Trigonal PdPtSbBi from first principles

The starting structure is that of BiPd (P6_3/mmc), with 1/2 of the Pd replaced by Pt and 1/2 of the Bi replaced by Sb in one ordered arrangement.

PBEsol: plane-wave DFT (VASP), gave the structure
MACE-MPA-0: machine-learned potential, relaxed for itself

Computing times, on virtual CPUs of a shared server
Method | k-points | One run
PBEsol (VASP) | 10×10×7 | 56 s on 1 CPU
MACE-MPA-0 | n/a | under 1 s on 1 CPU
One run is the wall time to compute the 4-atom cell from scratch, at fixed geometry with those k-points, plus any analysis of its bands, orbitals and charges, which differs between methods.

The density of states is a broadened average over interpolated bands, and can be 20% or more from the value at the Fermi level itself. The Fermi velocity is from interpolated bands, which at times puts it 10 to 20% too low.

Property | PBEsol | MACE-MPA-0
Formation energy (eV/atom) | −0.362 | −0.390
Volume per atom (Å³) | 21.38 | 22.39
Bulk modulus (GPa) | n/a | 102
Density of states at E_F (states/eV per atom) | 0.53 | n/a
Mean Fermi velocity (10⁵ m/s) | 7.2 | n/a

It has no band gap in PBEsol.

At 0 K, MACE-MPA-0 finds no imaginary vibration in a supercell of 32 atoms.

{"space_group": "P3m1 (No. 156)", "abc_angstrom": [4.216, 4.216, 5.556], "angles": [90, 90, 120], "sites": [["Pd", "1a", 0, 0, 0.0031], ["Sb", "1b", 0.3333, 0.6667, 0.258], ["Pt", "1a", 0, 0, 0.4917], ["Bi", "1c", 0.6667, 0.3333, 0.7472]]}